Relaxed structures: FeCoPt2

In FeCoPt2, every Pt atom was replaced by Ni or Pd. Each began in the structure of FeCoPt2, and the atoms and the lattice relaxed within its symmetry.

FeCoPt2 (Cmmm), spin-polarized, relaxed in PBE (VASP):
{"group": "Cmmm", "cell": {"a": 5.419, "b": 7.501, "c": 2.711}, "sites": [["Co", "2b", 0, 0.5, 0], ["Fe", "2a", 0, 0, 0], ["Pt", "4f", 0.25, 0.25, 0.5]]}

FeCoNi2 (Cmmm), spin-polarized, relaxed in PBE (VASP):
{"group": "Cmmm", "cell": {"a": 4.96, "b": 7.222, "c": 2.479}, "sites": [["Co", "2b", 0, 0.5, 0], ["Fe", "2a", 0, 0, 0], ["Ni", "4f", 0.25, 0.25, 0.5]]}

FeCoNi2 (Cmmm), held on the lattice of FeCoPt2, spin-polarized, relaxed in PBE (VASP):
{"group": "Cmmm", "cell": {"a": 5.419, "b": 7.501, "c": 2.711}, "sites": [["Co", "2b", 0, 0.5, 0], ["Fe", "2a", 0, 0, 0], ["Ni", "4f", 0.25, 0.25, 0.5]]}
